Relaxed structures: Ga3N2P

One point defect at a time was put into Ga3N2P: Ga vacancy (next to 1 N); Ga vacancy (next to 3 N). The perfect cell has 24 atoms. Its lattice was held, and the atoms relaxed.

Ga3N2P (P3m1), relaxed in r2SCAN+D3(BJ):
{"group": "P3m1", "cell": {"a": 3.382, "c": 8.429}, "sites": [["Ga", "1a", 0, 0, 0.9639], ["Ga", "1b", "1/3", "2/3", 0.6654], ["Ga", "1c", "2/3", "1/3", 0.3649], ["N", "1a", 0, 0, 0.7332], ["N", "1b", "1/3", "2/3", 0.4345], ["P", "1c", "2/3", "1/3", 0.0882]]}

A neutral Ga vacancy (next to 1 N) in Ga3N2P (P3m1), 24-atom cell, relaxed in r2SCAN:
{"group": "P3m1", "cell": {"a": 6.79, "c": 8.454}, "sites": [["Ga", "1b", "1/3", "2/3", 0.625], ["Ga", "1c", "2/3", "1/3", 0.3374], ["Ga", "3d", 0.16, 0.3201, 0.3299], ["Ga", "3d", 0.3292, 0.1646, 0.6364], ["Ga", "3d", 0.5046, 0.0092, 0.036], ["N", "1a", 0, 0, 0.2779], ["N", "1c", "2/3", "1/3", 0.5716], ["N", "3d", 0.1683, 0.3365, 0.5636], ["N", "3d", 0.5014, 0.0028, 0.264], ["P", "1b", "1/3", "2/3", 0.9076], ["P", "3d", 0.2601, 0.13, 0.9178]]}

A neutral Ga vacancy (next to 1 N) in Ga3N2P (P3m1), 24-atom cell, relaxed in PBEsol:
{"group": "P3m1", "cell": {"a": 6.769, "c": 8.474}, "sites": [["Ga", "1b", "1/3", "2/3", 0.6245], ["Ga", "1c", "2/3", "1/3", 0.3385], ["Ga", "3d", 0.1602, 0.3204, 0.3294], ["Ga", "3d", 0.3288, 0.1644, 0.6372], ["Ga", "3d", 0.5062, 0.0124, 0.0361], ["N", "1a", 0, 0, 0.2745], ["N", "1c", "2/3", "1/3", 0.5728], ["N", "3d", 0.1681, 0.3361, 0.5632], ["N", "3d", 0.5015, 0.0029, 0.2642], ["P", "1b", "1/3", "2/3", 0.9069], ["P", "3d", 0.2524, 0.1262, 0.9183]]}

A neutral Ga vacancy (next to 1 N) in Ga3N2P (P3m1), 24-atom cell, relaxed in r2SCAN+D3(BJ):
{"group": "P3m1", "cell": {"a": 6.765, "c": 8.429}, "sites": [["Ga", "1b", "1/3", "2/3", 0.6249], ["Ga", "1c", "2/3", "1/3", 0.3378], ["Ga", "3d", 0.1601, 0.3202, 0.3296], ["Ga", "3d", 0.3291, 0.1645, 0.6368], ["Ga", "3d", 0.5049, 0.0099, 0.0358], ["N", "1a", 0, 0, 0.2762], ["N", "1c", "2/3", "1/3", 0.5723], ["N", "3d", 0.1681, 0.3363, 0.5636], ["N", "3d", 0.5014, 0.0028, 0.2642], ["P", "1b", "1/3", "2/3", 0.9072], ["P", "3d", 0.2586, 0.1293, 0.9181]]}

A neutral Ga vacancy (next to 3 N) in Ga3N2P (P3m1), 24-atom cell, relaxed in r2SCAN:
{"group": "P3m1", "cell": {"a": 6.79, "c": 8.454}, "sites": [["Ga", "1b", "1/3", "2/3", 0.3373], ["Ga", "1c", "2/3", "1/3", 0.0383], ["Ga", "3d", 0.1573, 0.3146, 0.0443], ["Ga", "3d", 0.3334, 0.1667, 0.3438], ["Ga", "3d", 0.5023, 0.0046, 0.6285], ["N", "1b", "1/3", "2/3", 0.5663], ["N", "1c", "2/3", "1/3", 0.2608], ["N", "3d", 0.1659, 0.3319, 0.2699], ["N", "3d", 0.3658, 0.1829, 0.5642], ["P", "1a", 0, 0, 0.8793], ["P", "3d", 0.0072, 0.5036, 0.9106]]}

A neutral Ga vacancy (next to 3 N) in Ga3N2P (P3m1), 24-atom cell, relaxed in PBEsol:
{"group": "P3m1", "cell": {"a": 6.769, "c": 8.474}, "sites": [["Ga", "1b", "1/3", "2/3", 0.3366], ["Ga", "1c", "2/3", "1/3", 0.0393], ["Ga", "3d", 0.1556, 0.3112, 0.0449], ["Ga", "3d", 0.3333, 0.1667, 0.3449], ["Ga", "3d", 0.5024, 0.0047, 0.6278], ["N", "1b", "1/3", "2/3", 0.5659], ["N", "1c", "2/3", "1/3", 0.2618], ["N", "3d", 0.1657, 0.3313, 0.2701], ["N", "3d", 0.3622, 0.1811, 0.5656], ["P", "1a", 0, 0, 0.8731], ["P", "3d", 0.009, 0.5045, 0.9097]]}

A neutral Ga vacancy (next to 3 N) in Ga3N2P (P3m1), 24-atom cell, relaxed in r2SCAN+D3(BJ):
{"group": "P3m1", "cell": {"a": 6.765, "c": 8.429}, "sites": [["Ga", "1b", "1/3", "2/3", 0.3368], ["Ga", "1c", "2/3", "1/3", 0.0389], ["Ga", "3d", 0.1566, 0.3132, 0.0439], ["Ga", "3d", 0.333, 0.1665, 0.3444], ["Ga", "3d", 0.5022, 0.0044, 0.6286], ["N", "1b", "1/3", "2/3", 0.5662], ["N", "1c", "2/3", "1/3", 0.2616], ["N", "3d", 0.1658, 0.3315, 0.2698], ["N", "3d", 0.3639, 0.182, 0.5652], ["P", "1a", 0, 0, 0.8757], ["P", "3d", 0.0075, 0.5037, 0.9104]]}
